Relaxed structures: GaAlSb2

The amount of Si in GaAlSb2 was varied, by putting it in place of one Ga atom (site 1 of 3) in cells of 36 and 24 atoms. In each cell the atoms and the lattice relaxed.

Si substituting for Ga (site 1 of 3) in GaAlSb2 (P3m1), 11.1% Si, relaxed in LDA (VASP):
{"group": "P31m", "cell": {"a": 7.467, "c": 21.13}, "sites": [["Al", "1a", 0, 0, 0.0027], ["Al", "2b", "1/3", "2/3", 0.0013], ["Al", "3c", 0, 0.3321, 0.8334], ["Al", "3c", 0, 0.3334, 0.4992], ["Ga", "1a", 0, 0, 0.3318], ["Ga", "2b", "1/3", "2/3", 0.3331], ["Ga", "2b", "1/3", "2/3", 0.6642], ["Ga", "3c", 0, 0.3341, 0.1686], ["Sb", "1a", 0, 0, 0.2074], ["Sb", "1a", 0, 0, 0.5435], ["Sb", "1a", 0, 0, 0.8763], ["Sb", "2b", "1/3", "2/3", 0.2086], ["Sb", "2b", "1/3", "2/3", 0.5407], ["Sb", "2b", "1/3", "2/3", 0.8748], ["Sb", "3c", 0, 0.332, 0.3736], ["Sb", "3c", 0, 0.3339, 0.7069], ["Sb", "3c", 0, 0.3342, 0.0437], ["Si", "1a", 0, 0, 0.6674]]}

Si substituting for Ga (site 1 of 3) in GaAlSb2 (P3m1), 16.7% Si, relaxed in LDA (VASP):
24
Lattice="4.3258 0 0 -2.1629 3.7462 0 0 0 41.9678" pbc="T T T"
Al 2.163 1.249 0.052
Sb 2.163 1.249 2.727
Al 0 0 3.587
Sb 0 0 6.262
Si 2.163 1.249 6.976
Sb 2.163 1.249 9.545
Al 0 0 10.394
Sb 0 0 13.049
Ga 2.163 1.249 13.91
Sb 2.163 1.249 16.54
Ga 0 0 17.382
Sb 0 0 20.017
Al 2.163 1.249 20.903
Sb 2.163 1.249 23.564
Al 0 0 24.458
Sb 0 0 27.12
Ga 2.163 1.249 27.989
Sb 2.163 1.249 30.623
Al 0 0 31.507
Sb 0 0 34.171
Ga 2.163 1.249 35.026
Sb 2.163 1.249 37.665
Ga 0 0 38.5
Sb 0 0 41.145
